Relaxed structures: NbFeIr2

In NbFeIr2, every Nb atom was replaced by Mo, Hf or W. Each began in the structure of NbFeIr2, and the atoms and the lattice relaxed within its symmetry.

NbFeIr2 (P4/mmm), spin-polarized, relaxed in LDA (VASP):
{"group": "P4/mmm", "cell": {"a": 3.802, "c": 3.763}, "sites": [["Fe", "1c", 0.5, 0.5, 0], ["Ir", "2e", 0, 0.5, 0.5], ["Nb", "1a", 0, 0, 0]]}

NbFeIr2 (P4/mmm), spin-polarized, relaxed in HSE06 (our DFT code) (doubtful):
{"group": "P4/mmm", "cell": {"a": 3.981, "c": 3.674}, "sites": [["Fe", "1c", 0.5, 0.5, 0], ["Ir", "2e", 0, 0.5, 0.5], ["Nb", "1a", 0, 0, 0]]}

MoFeIr2 (P4/mmm), relaxed in LDA (VASP):
{"group": "P4/mmm", "cell": {"a": 3.75, "c": 3.748}, "sites": [["Fe", "1c", 0.5, 0.5, 0], ["Ir", "2e", 0, 0.5, 0.5], ["Mo", "1a", 0, 0, 0]]}

MoFeIr2 (P4/mmm), relaxed in HSE06 (our DFT code):
{"group": "P4/mmm", "cell": {"a": 3.773, "c": 3.737}, "sites": [["Fe", "1c", 0.5, 0.5, 0], ["Ir", "2e", 0, 0.5, 0.5], ["Mo", "1a", 0, 0, 0]]}

HfFeIr2 (P4/mmm), spin-polarized, relaxed in LDA (VASP):
{"group": "P4/mmm", "cell": {"a": 3.877, "c": 3.77}, "sites": [["Fe", "1c", 0.5, 0.5, 0], ["Hf", "1a", 0, 0, 0], ["Ir", "2e", 0, 0.5, 0.5]]}

HfFeIr2 (P4/mmm), spin-polarized, relaxed in r2SCAN (VASP) (doubtful):
{"group": "P4/mmm", "cell": {"a": 4.124, "c": 3.59}, "sites": [["Fe", "1c", 0.5, 0.5, 0], ["Hf", "1a", 0, 0, 0], ["Ir", "2e", 0, 0.5, 0.5]]}

WFeIr2 (P4/mmm), relaxed in LDA (VASP):
{"group": "P4/mmm", "cell": {"a": 3.756, "c": 3.763}, "sites": [["Fe", "1c", 0.5, 0.5, 0], ["Ir", "2e", 0, 0.5, 0.5], ["W", "1a", 0, 0, 0]]}

WFeIr2 (P4/mmm), relaxed in r2SCAN (VASP):
{"group": "P4/mmm", "cell": {"a": 3.793, "c": 3.786}, "sites": [["Fe", "1c", 0.5, 0.5, 0], ["Ir", "2e", 0, 0.5, 0.5], ["W", "1a", 0, 0, 0]]}

WFeIr2 (P4/mmm), relaxed in HSE06 (our DFT code):
{"group": "P4/mmm", "cell": {"a": 3.778, "c": 3.755}, "sites": [["Fe", "1c", 0.5, 0.5, 0], ["Ir", "2e", 0, 0.5, 0.5], ["W", "1a", 0, 0, 0]]}

WFeIr2 (P4/mmm), held on the lattice of NbFeIr2, spin-polarized, relaxed in PBEsol (our DFT code):
{"group": "P4/mmm", "cell": {"a": 3.83, "c": 3.771}, "sites": [["Fe", "1c", 0.5, 0.5, 0], ["Ir", "2e", 0, 0.5, 0.5], ["W", "1a", 0, 0, 0]]}

WFeIr2 (P4/mmm), held on the lattice of NbFeIr2, spin-polarized, relaxed in LDA (VASP):
{"group": "P4/mmm", "cell": {"a": 3.802, "c": 3.763}, "sites": [["Fe", "1c", 0.5, 0.5, 0], ["Ir", "2e", 0, 0.5, 0.5], ["W", "1a", 0, 0, 0]]}

WFeIr2 (P4/mmm), held on the lattice of NbFeIr2, spin-polarized, relaxed in r2SCAN (VASP) (doubtful):
{"group": "P4/mmm", "cell": {"a": 3.939, "c": 3.741}, "sites": [["Fe", "1c", 0.5, 0.5, 0], ["Ir", "2e", 0, 0.5, 0.5], ["W", "1a", 0, 0, 0]]}

WFeIr2 (P4/mmm), held on the lattice of NbFeIr2, spin-polarized, relaxed in HSE06 (our DFT code) (doubtful):
{"group": "P4/mmm", "cell": {"a": 3.981, "c": 3.674}, "sites": [["Fe", "1c", 0.5, 0.5, 0], ["Ir", "2e", 0, 0.5, 0.5], ["W", "1a", 0, 0, 0]]}
